Relaxed structures: CdSnO2

Films of CdSnO2 were cut with (001), (100) or (110) faces. Each has the bulk's composition, and bare surfaces. Indices refer to the conventional cell of the ordered crystal (P21/m). The in-plane lattice was held at the bulk's, and all atoms relaxed.

CdSnO2 (P21/m), relaxed in r2SCAN:
{"group": "P2_1/m", "cell": {"a": 6.032, "b": 5.655, "c": 7.833, "beta": 102.94}, "sites": [["Cd", "2e", 0.0377, 0.25, 0.1258], ["Cd", "2e", 0.1632, 0.25, 0.5696], ["O", "4f", 0.1022, 0.5123, 0.3424], ["O", "4f", 0.2947, 0.5178, 0.0483], ["Sn", "2e", 0.3366, 0.75, 0.2956], ["Sn", "2e", 0.4389, 0.75, 0.8668]]}

CdSnO2 (P21/m), relaxed in PBEsol:
{"group": "P2_1/m", "cell": {"a": 6.004, "b": 5.645, "c": 7.787, "beta": 103.37}, "sites": [["Cd", "2e", 0.0387, 0.25, 0.1249], ["Cd", "2e", 0.1653, 0.25, 0.5707], ["O", "4f", 0.1001, 0.5118, 0.343], ["O", "4f", 0.2932, 0.5185, 0.0486], ["Sn", "2e", 0.3376, 0.75, 0.2958], ["Sn", "2e", 0.4359, 0.75, 0.8627]]}

The (001) surface of CdSnO2 (P21/m), 15.3 Å film, relaxed in r2SCAN:
32
Lattice="6.0307 0 0 0 5.6568 0 0 0 27.2487" pbc="T T F"
Cd 5.871 1.414 7.073
O 4.146 0.102 7.211
O 4.146 2.726 7.211
Sn 2.664 1.414 7.567
Cd 4.109 4.243 8.741
Sn 0.972 4.243 8.814
O 2.426 0.102 9.43
O 2.426 2.727 9.43
O 5.825 2.917 10.184
O 5.825 5.568 10.184
Sn 1.253 1.414 10.84
Cd 4.132 1.414 10.767
Sn 5.624 4.243 12.064
O 4.131 2.897 12.421
O 4.131 5.588 12.421
Cd 2.375 4.243 13.093
Cd 4.098 1.414 14.156
O 2.342 0.069 14.827
O 2.342 2.76 14.827
Sn 0.849 1.414 15.185
Sn 5.22 4.243 16.409
Cd 2.341 4.243 16.482
O 0.648 0.089 17.065
O 0.648 2.74 17.065
O 4.048 2.93 17.818
O 4.048 5.555 17.818
Sn 5.502 1.414 18.435
Cd 2.364 1.414 18.508
Sn 3.809 4.243 19.682
O 2.327 2.931 20.038
O 2.327 5.554 20.038
Cd 0.603 4.243 20.176

The (001) surface of CdSnO2 (P21/m), 15.3 Å film, relaxed in PBEsol:
32
Lattice="6.0058 0 0 0 5.6432 0 0 0 27.2487" pbc="T T F"
Cd 5.874 1.411 7.138
O 4.16 0.094 7.234
O 4.16 2.728 7.234
Sn 2.673 1.411 7.618
Sn 0.983 4.232 8.825
Cd 4.111 4.232 8.773
O 2.451 0.102 9.467
O 2.451 2.719 9.467
O 5.807 2.913 10.21
O 5.807 5.552 10.21
Cd 4.131 1.411 10.778
Sn 1.267 1.411 10.895
Sn 5.61 4.232 12.076
O 4.103 2.886 12.434
O 4.103 5.578 12.434
Cd 2.354 4.232 13.089
Cd 4.092 1.411 14.16
O 2.343 0.065 14.815
O 2.343 2.757 14.815
Sn 0.837 1.411 15.173
Sn 5.18 4.232 16.354
Cd 2.316 4.232 16.471
O 0.639 0.091 17.039
O 0.639 2.73 17.039
O 3.995 2.924 17.782
O 3.995 5.541 17.782
Sn 5.463 1.411 18.424
Cd 2.336 1.411 18.476
Sn 3.774 4.232 19.631
O 2.287 2.915 20.014
O 2.287 5.549 20.014
Cd 0.573 4.232 20.111

The (100) surface of CdSnO2 (P21/m), 11.9 Å film, relaxed in r2SCAN:
32
Lattice="5.6568 0 0 0 7.8305 0 0 0 24.1496" pbc="T T F"
Sn 1.414 7.457 6.252
Sn 1.414 4.378 7.134
O 0.135 6.483 7.429
O 2.694 6.483 7.429
Cd 4.243 2.232 8.643
O 0.075 3.821 8.585
O 2.754 3.821 8.585
Cd 4.243 5.514 8.637
Cd 1.414 7.195 9.324
O 2.866 1.006 9.833
O 5.619 1.006 9.833
Cd 1.414 2.756 10.198
O 2.926 6.284 10.882
O 5.559 6.284 10.882
Sn 4.243 0.224 11.154
Sn 4.243 4.681 11.628
Sn 1.414 6.582 12.522
Sn 1.414 3.208 12.995
O 0.098 4.979 13.268
O 2.73 4.979 13.268
Cd 4.243 0.677 13.952
O 0.038 2.426 14.316
O 2.791 2.426 14.316
Cd 4.243 4.068 14.825
Cd 1.414 1.2 15.506
Cd 1.414 5.749 15.512
O 2.903 7.442 15.565
O 5.582 7.442 15.565
O 2.963 4.78 16.72
O 5.522 4.78 16.72
Sn 4.243 6.885 17.015
Sn 4.243 3.806 17.898

The (100) surface of CdSnO2 (P21/m), 11.9 Å film, relaxed in PBEsol:
32
Lattice="5.6432 0 0 0 7.7909 0 0 0 24.1496" pbc="T T F"
Sn 1.411 7.537 6.338
Sn 1.411 4.405 7.154
O 0.13 6.447 7.427
O 2.692 6.447 7.427
O 0.074 3.834 8.632
O 2.747 3.834 8.632
Cd 4.232 2.256 8.676
Cd 4.232 5.517 8.673
Cd 1.411 7.164 9.341
O 2.852 1.016 9.837
O 5.612 1.016 9.837
Cd 1.411 2.765 10.211
O 2.918 6.254 10.871
O 5.547 6.254 10.871
Sn 4.232 0.228 11.165
Sn 4.232 4.633 11.616
Sn 1.411 6.573 12.534
Sn 1.411 3.187 12.984
O 0.097 4.952 13.278
O 2.725 4.952 13.278
Cd 4.232 0.65 13.939
O 0.031 2.399 14.313
O 2.791 2.399 14.313
Cd 4.232 4.042 14.808
Cd 1.411 1.159 15.473
Cd 1.411 5.689 15.477
O 2.896 7.372 15.517
O 5.569 7.372 15.517
O 2.951 4.759 16.723
O 5.514 4.759 16.723
Sn 4.232 6.801 16.996
Sn 4.232 3.669 17.811

The (110) surface of CdSnO2 (P21/m), 8.3 Å film, relaxed in r2SCAN:
32
Lattice="7.8306 0.0548 0 -1.4086 8.1479 0 0 0 20.5542" pbc="T T F"
O 0.288 5.796 6.732
Cd 6.028 5.087 6.778
O 4.031 4.141 6.853
Cd 2.088 4.752 6.906
O 5.355 7.384 6.961
Sn -0.169 1.02 7.327
Sn 4.339 2.195 7.516
O 6.351 2.815 7.537
Sn 0.315 6.439 8.685
Sn 4.57 6.952 8.843
O 1.178 4.621 9.055
O 6.294 5.722 9.053
O 6.83 0.692 9.243
O 3.87 2.282 9.578
Cd 7.252 3.327 9.583
Cd 2.274 0.687 10.03
Cd 2.657 3.865 10.524
Cd 5.508 1.28 10.971
O 1.061 2.271 10.976
O 5.931 3.915 11.311
O 5.059 7.033 11.501
O 2.344 8.079 11.499
Sn 6.782 5.803 11.711
Sn 3.207 6.261 11.87
O 6.41 1.792 13.018
Sn 0.592 2.357 13.038
Sn 5.099 3.533 13.227
O 5.997 5.371 13.594
Cd 1.434 7.948 13.649
O 0.899 0.411 13.701
O 3.233 6.904 13.822
Cd 5.325 7.668 13.776

The (110) surface of CdSnO2 (P21/m), 8.3 Å film, relaxed in PBEsol:
32
Lattice="7.7909 0.0337 0 -1.4232 8.1172 0 0 0 20.5542" pbc="T T F"
O 0.308 5.794 6.734
O 4.018 4.094 6.831
Cd 6.007 5.054 6.793
Cd 2.102 4.753 6.933
O 5.324 7.297 6.971
Sn -0.14 0.993 7.353
Sn 4.338 2.162 7.548
O 6.351 2.809 7.524
Sn 0.311 6.429 8.694
Sn 4.51 6.879 8.863
O 1.18 4.608 9.066
O 6.259 5.664 9.091
O 6.74 0.675 9.236
O 3.852 2.273 9.615
Cd 7.214 3.294 9.571
Cd 2.267 0.681 10.012
Cd 2.627 3.838 10.542
O 1.042 2.247 10.94
Cd 5.47 1.259 10.983
O 5.944 3.878 11.318
O 5.002 7.007 11.463
O 2.29 8.029 11.488
Sn 6.751 5.792 11.691
Sn 3.159 6.208 11.86
O 6.334 1.744 13.03
Sn 0.555 2.358 13.006
Sn 5.034 3.527 13.201
O 5.937 5.373 13.583
Cd 1.368 7.884 13.622
O 0.875 0.426 13.723
O 3.162 6.843 13.82
Cd 5.253 7.617 13.761
